Orthorhombic Ti2PdAuGa4 from first principles

This crystal was built from Sc2PdAuGa4 (Amm2) by replacing Sc by Ti.

The geometry is from r2SCAN (VASP, 450 eV cutoff) under symmetry constraints. Values from the machine-learned potential MACE-MPA-0 follow a separate relaxation.

Computing times, on virtual CPUs of a shared Intel Xeon server
Method | k-points | One run
r2SCAN (VASP) | 6×10×10 | not given
r2SCAN (GPAW) | 6×10×10 | 6.7 min on 8 CPUs
MACE-MPA-0 | n/a | under 1 s on 1 CPU
One run is the wall time to compute the 8-atom cell from scratch, at fixed geometry with those k-points, plus any analysis of its bands, orbitals and charges, which differs between methods.

A machine-learned potential finds that this structure, once disturbed, distorts and gains at least 7 meV per atom. The density of states is a broadened average over interpolated bands, and can be 20% or more from the value at the Fermi level itself.

The crystal is orthorhombic (Amm2). Its primitive cell in POSCAR format:
Ti2PdAuGa4
1.0
6.4068 0 0
0 1.972 5.1008
0 -1.972 5.1008
Ti Ga Pd Au
2 4 1 1
Direct
0 0.0198 0.0198
0.5 0.143 0.143
0.1986 0.6967 0.6967
0.8014 0.6967 0.6967
0.2922 0.4639 0.4639
0.7078 0.4639 0.4639
0 0.3003 0.3003
0.5 0.8595 0.8595

At 0 K, MACE-MPA-0 finds a vibration that is very soft or unstable.

Property | Method and value
Formation energy (eV/atom) | r2SCAN gives −0.423, MACE-MPA-0 gives −0.405
Volume per atom (Å³) | r2SCAN gives 16.11, MACE-MPA-0 gives 16.34
Bulk modulus (GPa) | MACE-MPA-0 gives 122
Density of states at E_F (states/eV per atom) | r2SCAN gives 0.67

It has no band gap in r2SCAN, and the states at the Fermi level are mainly Ti d.